Computed properties of ScAgHfTe4 (Imma)

This crystal was built from ScAgZrSe4 (Imma) by replacing Zr by Hf, then replacing Se by Te.

Method
r2SCAN: meta-GGA DFT (VASP), gave the structure
HSE06: hybrid DFT (VASP), at the r2SCAN geometry
PBEsol: plane-wave DFT (GPAW), relaxed for itself
PET-MAD-S 1.6: machine-learned potential, relaxed for itself

Computing times, on virtual CPUs of a shared Intel Xeon server
Method | k-points | One run
r2SCAN (VASP) | 4×4×4 | not given
r2SCAN (GPAW) | 4×4×4 | 60 min on 8 CPUs
PBEsol (GPAW) | 4×4×4 | 6.8 min on 6 CPUs
HSE06 (VASP) | 2×2×2 | not given
PET-MAD-S 1.6 | n/a | under 1 s on 1 CPU
One run is the wall time to compute the 14-atom cell from scratch, at fixed geometry with those k-points, plus any analysis of its bands, orbitals and charges, which differs between methods.

Spin-orbit coupling is left out of the properties listed below, though the crystal holds Te.

Structure
The crystal is orthorhombic (Imma). Its primitive cell in extended XYZ format, in Å:
14
Lattice="-4.2196 4.2708 6.0218 4.2196 -4.2708 6.0218 4.2196 4.2708 -6.0218" pbc="T T T"
Sc 0 4.271 0
Sc 0 0 0
Te 0 4.403 2.957
Te 4.22 -0.132 3.065
Te 4.22 4.138 -3.065
Te 0 0.132 9.086
Te 1.999 6.406 0.132
Te 2.221 -2.135 5.89
Te 2.221 2.135 6.154
Te 1.999 2.135 -0.132
Hf 2.11 -2.135 3.011
Hf 2.11 2.135 -3.011
Ag 4.22 2.135 1.473
Ag 0 2.135 4.549

Hf has 6 Te at 2.88 to 2.91 Å; Sc has 6 Te at 2.93 to 2.96 Å; Ag has 4 Te at 2.74 to 2.77 Å.

Properties
Property | r2SCAN | HSE06 | PBEsol | PET-MAD-S 1.6
Band gap (eV) | 0.00 | 0.29 | 0.00 | n/a
Formation energy (eV/atom) | −0.960 | n/a | −0.765 | −0.970
Volume per atom (Å³) | 31.01 | n/a | 29.64 | 30.99
Bulk modulus (GPa) | n/a | n/a | n/a | 51

It has no band gap in r2SCAN.

Stability
At 0 K, PET-MAD-S 1.6 finds no imaginary vibration at the zone centre.